Relaxed structures: HfZr3STe7

In HfZr3STe7, one Hf atom in 4 was replaced by Ti, Y or Lu. All runs used one cell of 48 atoms, in which the atoms and the lattice relaxed.

HfZr3STe7 (P3m1), relaxed in r2SCAN+D3(BJ)-ATM:
{"group": "P3m1", "cell": {"a": 3.945, "c": 26.789}, "sites": [["Hf", "1c", "2/3", "1/3", 0.0033], ["S", "1b", "1/3", "2/3", 0.3081], ["Te", "1a", 0, 0, 0.1934], ["Te", "1a", 0, 0, 0.427], ["Te", "1a", 0, 0, 0.6814], ["Te", "1a", 0, 0, 0.9377], ["Te", "1b", "1/3", "2/3", 0.069], ["Te", "1b", "1/3", "2/3", 0.5606], ["Te", "1b", "1/3", "2/3", 0.815], ["Zr", "1c", "2/3", "1/3", 0.2626], ["Zr", "1c", "2/3", "1/3", 0.4939], ["Zr", "1c", "2/3", "1/3", 0.7482]]}

HfZr3STe7 (P3m1), relaxed in HSE06+D3(BJ):
{"group": "P3m1", "cell": {"a": 3.843, "c": 25.388}, "sites": [["Hf", "1a", 0, 0, 0.0032], ["S", "1c", "2/3", "1/3", 0.3111], ["Te", "1b", "1/3", "2/3", 0.1884], ["Te", "1b", "1/3", "2/3", 0.4234], ["Te", "1b", "1/3", "2/3", 0.6777], ["Te", "1b", "1/3", "2/3", 0.9329], ["Te", "1c", "2/3", "1/3", 0.0734], ["Te", "1c", "2/3", "1/3", 0.5655], ["Te", "1c", "2/3", "1/3", 0.8197], ["Zr", "1a", 0, 0, 0.2615], ["Zr", "1a", 0, 0, 0.4946], ["Zr", "1a", 0, 0, 0.7487]]}

Ti substituting for Hf in HfZr3STe7 (P3m1), 1 in 4, relaxed in r2SCAN+D3(BJ):
{"group": "P3m1", "cell": {"a": 7.855, "c": 26.577}, "sites": [["Hf", "3d", 0.5, 0.0001, 0.0033], ["S", "1b", "1/3", "2/3", 0.308], ["S", "3d", 0.3337, 0.1668, 0.3081], ["Te", "1b", "1/3", "2/3", 0.0696], ["Te", "1b", "1/3", "2/3", 0.5613], ["Te", "1b", "1/3", "2/3", 0.8168], ["Te", "1c", "2/3", "1/3", 0.1917], ["Te", "1c", "2/3", "1/3", 0.4263], ["Te", "1c", "2/3", "1/3", 0.6815], ["Te", "1c", "2/3", "1/3", 0.9369], ["Te", "3d", 0.1629, 0.3257, 0.9384], ["Te", "3d", 0.1665, 0.333, 0.192], ["Te", "3d", 0.1667, 0.3333, 0.4263], ["Te", "3d", 0.1668, 0.3336, 0.6814], ["Te", "3d", 0.3255, 0.1628, 0.068], ["Te", "3d", 0.333, 0.1665, 0.8164], ["Te", "3d", 0.3333, 0.1667, 0.5614], ["Ti", "1a", 0, 0, 0.0031], ["Zr", "1a", 0, 0, 0.262], ["Zr", "1a", 0, 0, 0.4939], ["Zr", "1a", 0, 0, 0.7488], ["Zr", "3d", 0.0001, 0.5001, 0.749], ["Zr", "3d", 0.5, 0, 0.4939], ["Zr", "3d", 0.5, 0.0001, 0.2617]]}

Ti substituting for Hf in HfZr3STe7 (P3m1), 1 in 4, relaxed in rVV10:
{"group": "P3m1", "cell": {"a": 7.921, "c": 26.568}, "sites": [["Hf", "3d", 0.5, 0.0001, 0.0038], ["S", "1b", "1/3", "2/3", 0.3085], ["S", "3d", 0.3337, 0.1669, 0.3087], ["Te", "1b", "1/3", "2/3", 0.0714], ["Te", "1b", "1/3", "2/3", 0.5622], ["Te", "1b", "1/3", "2/3", 0.8185], ["Te", "1c", "2/3", "1/3", 0.1903], ["Te", "1c", "2/3", "1/3", 0.4245], ["Te", "1c", "2/3", "1/3", 0.6805], ["Te", "1c", "2/3", "1/3", 0.9359], ["Te", "3d", 0.1629, 0.3257, 0.9376], ["Te", "3d", 0.1664, 0.3329, 0.1907], ["Te", "3d", 0.1667, 0.3333, 0.4245], ["Te", "3d", 0.1668, 0.3336, 0.6804], ["Te", "3d", 0.3256, 0.1628, 0.0697], ["Te", "3d", 0.3329, 0.1664, 0.818], ["Te", "3d", 0.3334, 0.1667, 0.5622], ["Ti", "1a", 0, 0, 0.0036], ["Zr", "1a", 0, 0, 0.2621], ["Zr", "1a", 0, 0, 0.4934], ["Zr", "1a", 0, 0, 0.7491], ["Zr", "3d", 0.0002, 0.5001, 0.7493], ["Zr", "3d", 0.5, 0, 0.4934], ["Zr", "3d", 0.5, 0.0001, 0.2618]]}

Ti substituting for Hf in HfZr3STe7 (P3m1), 1 in 4, relaxed in r2SCAN+D3(BJ)-ATM:
{"group": "P3m1", "cell": {"a": 7.868, "c": 26.741}, "sites": [["Hf", "3d", 0.5, 0.0001, 0.0033], ["S", "1b", "1/3", "2/3", 0.3077], ["S", "3d", 0.3336, 0.1668, 0.3078], ["Te", "1b", "1/3", "2/3", 0.0692], ["Te", "1b", "1/3", "2/3", 0.5609], ["Te", "1b", "1/3", "2/3", 0.8162], ["Te", "1c", "2/3", "1/3", 0.1923], ["Te", "1c", "2/3", "1/3", 0.4267], ["Te", "1c", "2/3", "1/3", 0.6819], ["Te", "1c", "2/3", "1/3", 0.9373], ["Te", "3d", 0.1629, 0.3257, 0.9389], ["Te", "3d", 0.1665, 0.333, 0.1925], ["Te", "3d", 0.1667, 0.3333, 0.4267], ["Te", "3d", 0.1668, 0.3336, 0.6818], ["Te", "3d", 0.3255, 0.1628, 0.0676], ["Te", "3d", 0.333, 0.1665, 0.8159], ["Te", "3d", 0.3333, 0.1667, 0.5609], ["Ti", "1a", 0, 0, 0.0031], ["Zr", "1a", 0, 0, 0.262], ["Zr", "1a", 0, 0, 0.4939], ["Zr", "1a", 0, 0, 0.7488], ["Zr", "3d", 0.0001, 0.5001, 0.7489], ["Zr", "3d", 0.5, 0, 0.4939], ["Zr", "3d", 0.5, 0, 0.2618]]}

Ti substituting for Hf in HfZr3STe7 (P3m1), 1 in 4, relaxed in HSE06+D3(BJ):
{"group": "P3m1", "cell": {"a": 7.664, "c": 25.338}, "sites": [["Hf", "3d", 0.5, 0, 0.0033], ["S", "1b", "1/3", "2/3", 0.3105], ["S", "3d", 0.334, 0.167, 0.3107], ["Te", "1b", "1/3", "2/3", 0.0737], ["Te", "1b", "1/3", "2/3", 0.5659], ["Te", "1b", "1/3", "2/3", 0.8213], ["Te", "1c", "2/3", "1/3", 0.1868], ["Te", "1c", "2/3", "1/3", 0.4232], ["Te", "1c", "2/3", "1/3", 0.6782], ["Te", "1c", "2/3", "1/3", 0.9327], ["Te", "3d", 0.1621, 0.3243, 0.9346], ["Te", "3d", 0.1663, 0.3327, 0.1874], ["Te", "3d", 0.1667, 0.3333, 0.4232], ["Te", "3d", 0.1669, 0.3338, 0.678], ["Te", "3d", 0.3241, 0.1621, 0.0718], ["Te", "3d", 0.3328, 0.1664, 0.8205], ["Te", "3d", 0.3334, 0.1667, 0.5659], ["Ti", "1a", 0, 0, 0.0031], ["Zr", "1a", 0, 0, 0.261], ["Zr", "1a", 0, 0, 0.4946], ["Zr", "1a", 0, 0, 0.7491], ["Zr", "3d", 0.0003, 0.5002, 0.7495], ["Zr", "3d", 0.5, 0, 0.4946], ["Zr", "3d", 0.5001, 0.0001, 0.2605]]}

Y substituting for Hf in HfZr3STe7 (P3m1), 1 in 4, relaxed in r2SCAN+D3(BJ):
{"group": "P3m1", "cell": {"a": 7.913, "c": 26.492}, "sites": [["Hf", "3d", 0.5001, 0.0001, 0.0034], ["S", "1b", "1/3", "2/3", 0.3088], ["S", "3d", 0.3328, 0.1664, 0.3086], ["Te", "1b", "1/3", "2/3", 0.0696], ["Te", "1b", "1/3", "2/3", 0.561], ["Te", "1b", "1/3", "2/3", 0.815], ["Te", "1c", "2/3", "1/3", 0.1934], ["Te", "1c", "2/3", "1/3", 0.4266], ["Te", "1c", "2/3", "1/3", 0.6808], ["Te", "1c", "2/3", "1/3", 0.9368], ["Te", "3d", 0.1665, 0.333, 0.6809], ["Te", "3d", 0.1667, 0.3333, 0.4266], ["Te", "3d", 0.1669, 0.3338, 0.193], ["Te", "3d", 0.1735, 0.3471, 0.9353], ["Te", "3d", 0.3333, 0.1667, 0.561], ["Te", "3d", 0.3336, 0.1668, 0.8154], ["Te", "3d", 0.347, 0.1735, 0.0712], ["Y", "1a", 0, 0, 0.0033], ["Zr", "1a", 0, 0, 0.2624], ["Zr", "1a", 0, 0, 0.4938], ["Zr", "1a", 0, 0, 0.7483], ["Zr", "3d", 0, 0.5, 0.4938], ["Zr", "3d", 0.5, 0, 0.2628], ["Zr", "3d", 0.5, 0.0001, 0.7482]]}

Y substituting for Hf in HfZr3STe7 (P3m1), 1 in 4, relaxed in rVV10:
{"group": "P3m1", "cell": {"a": 7.986, "c": 26.495}, "sites": [["Hf", "3d", 0.5001, 0.0001, 0.0038], ["S", "1b", "1/3", "2/3", 0.3094], ["S", "3d", 0.3327, 0.1664, 0.3092], ["Te", "1b", "1/3", "2/3", 0.0712], ["Te", "1b", "1/3", "2/3", 0.5618], ["Te", "1b", "1/3", "2/3", 0.8161], ["Te", "1c", "2/3", "1/3", 0.1924], ["Te", "1c", "2/3", "1/3", 0.425], ["Te", "1c", "2/3", "1/3", 0.6796], ["Te", "1c", "2/3", "1/3", 0.9361], ["Te", "3d", 0.1665, 0.333, 0.6797], ["Te", "3d", "1/6", "1/3", 0.425], ["Te", "3d", 0.167, 0.3339, 0.192], ["Te", "3d", 0.1731, 0.3461, 0.9346], ["Te", "3d", 0.3333, 0.1667, 0.5618], ["Te", "3d", 0.3336, 0.1668, 0.8166], ["Te", "3d", 0.346, 0.173, 0.0728], ["Y", "1a", 0, 0, 0.0038], ["Zr", "1a", 0, 0, 0.2627], ["Zr", "1a", 0, 0, 0.4933], ["Zr", "1a", 0, 0, 0.7483], ["Zr", "3d", 0, 0.5, 0.4933], ["Zr", "3d", 0.5, 0.0001, 0.2632], ["Zr", "3d", 0.5001, 0.0001, 0.7481]]}

Y substituting for Hf in HfZr3STe7 (P3m1), 1 in 4, relaxed in r2SCAN+D3(BJ)-ATM:
{"group": "P3m1", "cell": {"a": 7.926, "c": 26.66}, "sites": [["Hf", "3d", 0.5001, 0.0001, 0.0034], ["S", "1b", "1/3", "2/3", 0.3084], ["S", "3d", 0.3329, 0.1664, 0.3082], ["Te", "1b", "1/3", "2/3", 0.0691], ["Te", "1b", "1/3", "2/3", 0.5606], ["Te", "1b", "1/3", "2/3", 0.8146], ["Te", "1c", "2/3", "1/3", 0.1938], ["Te", "1c", "2/3", "1/3", 0.427], ["Te", "1c", "2/3", "1/3", 0.6812], ["Te", "1c", "2/3", "1/3", 0.9372], ["Te", "3d", 0.1665, 0.333, 0.6814], ["Te", "3d", 0.1667, 0.3333, 0.427], ["Te", "3d", 0.1669, 0.3337, 0.1935], ["Te", "3d", 0.1736, 0.3472, 0.9357], ["Te", "3d", 0.3333, 0.1667, 0.5605], ["Te", "3d", 0.3336, 0.1668, 0.815], ["Te", "3d", 0.3472, 0.1736, 0.0707], ["Y", "1a", 0, 0, 0.0033], ["Zr", "1a", 0, 0, 0.2624], ["Zr", "1a", 0, 0, 0.4938], ["Zr", "1a", 0, 0, 0.7484], ["Zr", "3d", 0, 0.5, 0.4938], ["Zr", "3d", 0.5, 0.0001, 0.2628], ["Zr", "3d", 0.5, 0.0001, 0.7482]]}

Y substituting for Hf in HfZr3STe7 (P3m1), 1 in 4, relaxed in HSE06+D3(BJ):
{"group": "P3m1", "cell": {"a": 7.725, "c": 25.309}, "sites": [["Hf", "3d", 0.5001, 0.0002, 0.0034], ["S", "1b", "1/3", "2/3", 0.3115], ["S", "3d", 0.3325, 0.1663, 0.3113], ["Te", "1b", "1/3", "2/3", 0.0735], ["Te", "1b", "1/3", "2/3", 0.5653], ["Te", "1b", "1/3", "2/3", 0.8186], ["Te", "1c", "2/3", "1/3", 0.1894], ["Te", "1c", "2/3", "1/3", 0.4236], ["Te", "1c", "2/3", "1/3", 0.6773], ["Te", "1c", "2/3", "1/3", 0.9328], ["Te", "3d", 0.1665, 0.3329, 0.6775], ["Te", "3d", 0.1667, 0.3333, 0.4236], ["Te", "3d", 0.167, 0.334, 0.1888], ["Te", "3d", 0.1727, 0.3454, 0.9314], ["Te", "3d", 0.3333, 0.1666, 0.5653], ["Te", "3d", 0.3337, 0.1668, 0.8193], ["Te", "3d", 0.3452, 0.1726, 0.075], ["Y", "1a", 0, 0, 0.0033], ["Zr", "1a", 0, 0, 0.2614], ["Zr", "1a", 0, 0, 0.4944], ["Zr", "1a", 0, 0, 0.7485], ["Zr", "3d", 0, 0.5, 0.4944], ["Zr", "3d", 0.5, 0.0001, 0.2621], ["Zr", "3d", 0.5001, 0.0002, 0.7482]]}

Lu substituting for Hf in HfZr3STe7 (P3m1), 1 in 4, relaxed in r2SCAN+D3(BJ):
{"group": "P3m1", "cell": {"a": 7.9, "c": 26.484}, "sites": [["Hf", "3d", 0.5001, 0.0001, 0.0034], ["Lu", "1a", 0, 0, 0.0033], ["S", "1b", "1/3", "2/3", 0.3086], ["S", "3d", 0.3329, 0.1665, 0.3085], ["Te", "1b", "1/3", "2/3", 0.0697], ["Te", "1b", "1/3", "2/3", 0.5612], ["Te", "1b", "1/3", "2/3", 0.8155], ["Te", "1c", "2/3", "1/3", 0.193], ["Te", "1c", "2/3", "1/3", 0.4265], ["Te", "1c", "2/3", "1/3", 0.6809], ["Te", "1c", "2/3", "1/3", 0.9367], ["Te", "3d", 0.1665, 0.3331, 0.681], ["Te", "3d", 0.1667, 0.3333, 0.4265], ["Te", "3d", 0.1668, 0.3337, 0.1927], ["Te", "3d", 0.1712, 0.3424, 0.9359], ["Te", "3d", 0.3333, 0.1667, 0.5612], ["Te", "3d", 0.3335, 0.1667, 0.8157], ["Te", "3d", 0.3422, 0.1711, 0.0705], ["Zr", "1a", 0, 0, 0.2622], ["Zr", "1a", 0, 0, 0.4938], ["Zr", "1a", 0, 0, 0.7485], ["Zr", "3d", 0, 0.5, 0.4938], ["Zr", "3d", 0.5, 0, 0.7484], ["Zr", "3d", 0.5, 0.0001, 0.2625]]}

Lu substituting for Hf in HfZr3STe7 (P3m1), 1 in 4, relaxed in rVV10:
{"group": "P3m1", "cell": {"a": 7.973, "c": 26.496}, "sites": [["Hf", "3d", 0.5001, 0.0001, 0.0038], ["Lu", "1a", 0, 0, 0.0037], ["S", "1b", "1/3", "2/3", 0.3092], ["S", "3d", 0.3328, 0.1664, 0.3091], ["Te", "1b", "1/3", "2/3", 0.0713], ["Te", "1b", "1/3", "2/3", 0.5619], ["Te", "1b", "1/3", "2/3", 0.8166], ["Te", "1c", "2/3", "1/3", 0.192], ["Te", "1c", "2/3", "1/3", 0.4249], ["Te", "1c", "2/3", "1/3", 0.6797], ["Te", "1c", "2/3", "1/3", 0.936], ["Te", "3d", 0.1665, 0.3331, 0.6798], ["Te", "3d", 0.1667, 0.3333, 0.4249], ["Te", "3d", 0.1669, 0.3338, 0.1917], ["Te", "3d", 0.171, 0.342, 0.9352], ["Te", "3d", 0.3333, 0.1667, 0.5619], ["Te", "3d", 0.3335, 0.1668, 0.8169], ["Te", "3d", 0.3418, 0.1709, 0.0722], ["Zr", "1a", 0, 0, 0.2626], ["Zr", "1a", 0, 0, 0.4933], ["Zr", "1a", 0, 0, 0.7485], ["Zr", "3d", 0, 0.5, 0.4933], ["Zr", "3d", 0.5, 0, 0.7483], ["Zr", "3d", 0.5001, 0.0001, 0.2629]]}

Lu substituting for Hf in HfZr3STe7 (P3m1), 1 in 4, relaxed in r2SCAN+D3(BJ)-ATM:
{"group": "P3m1", "cell": {"a": 7.913, "c": 26.654}, "sites": [["Hf", "3d", 0.5001, 0.0001, 0.0033], ["Lu", "1a", 0, 0, 0.0032], ["S", "1b", "1/3", "2/3", 0.3083], ["S", "3d", 0.3329, 0.1665, 0.3082], ["Te", "1b", "1/3", "2/3", 0.0692], ["Te", "1b", "1/3", "2/3", 0.5607], ["Te", "1b", "1/3", "2/3", 0.815], ["Te", "1c", "2/3", "1/3", 0.1934], ["Te", "1c", "2/3", "1/3", 0.4269], ["Te", "1c", "2/3", "1/3", 0.6814], ["Te", "1c", "2/3", "1/3", 0.9371], ["Te", "3d", 0.1666, 0.3331, 0.6815], ["Te", "3d", 0.1667, 0.3333, 0.4269], ["Te", "3d", 0.1668, 0.3337, 0.1932], ["Te", "3d", 0.1712, 0.3425, 0.9363], ["Te", "3d", 0.3333, 0.1667, 0.5607], ["Te", "3d", 0.3335, 0.1667, 0.8153], ["Te", "3d", 0.3424, 0.1712, 0.07], ["Zr", "1a", 0, 0, 0.2623], ["Zr", "1a", 0, 0, 0.4938], ["Zr", "1a", 0, 0, 0.7485], ["Zr", "3d", 0, 0.5, 0.4938], ["Zr", "3d", 0.5, 0, 0.7484], ["Zr", "3d", 0.5, 0.0001, 0.2625]]}

Lu substituting for Hf in HfZr3STe7 (P3m1), 1 in 4, relaxed in HSE06+D3(BJ):
{"group": "P3m1", "cell": {"a": 7.715, "c": 25.304}, "sites": [["Hf", "3d", 0.5001, 0.0002, 0.0033], ["Lu", "1a", 0, 0, 0.0032], ["S", "1b", "1/3", "2/3", 0.3114], ["S", "3d", 0.3326, 0.1663, 0.3112], ["Te", "1b", "1/3", "2/3", 0.0736], ["Te", "1b", "1/3", "2/3", 0.5654], ["Te", "1b", "1/3", "2/3", 0.8191], ["Te", "1c", "2/3", "1/3", 0.189], ["Te", "1c", "2/3", "1/3", 0.4236], ["Te", "1c", "2/3", "1/3", 0.6774], ["Te", "1c", "2/3", "1/3", 0.9327], ["Te", "3d", 0.1665, 0.333, 0.6775], ["Te", "3d", "1/6", 0.3333, 0.4236], ["Te", "3d", 0.1669, 0.3339, 0.1886], ["Te", "3d", 0.1709, 0.3419, 0.9319], ["Te", "3d", 0.3333, 0.1667, 0.5654], ["Te", "3d", 0.3336, 0.1668, 0.8195], ["Te", "3d", 0.3416, 0.1708, 0.0745], ["Zr", "1a", 0, 0, 0.2613], ["Zr", "1a", 0, 0, 0.4944], ["Zr", "1a", 0, 0, 0.7486], ["Zr", "3d", 0, 0.5, 0.4944], ["Zr", "3d", 0.5, 0.0001, 0.7484], ["Zr", "3d", 0.5001, 0.0001, 0.2618]]}
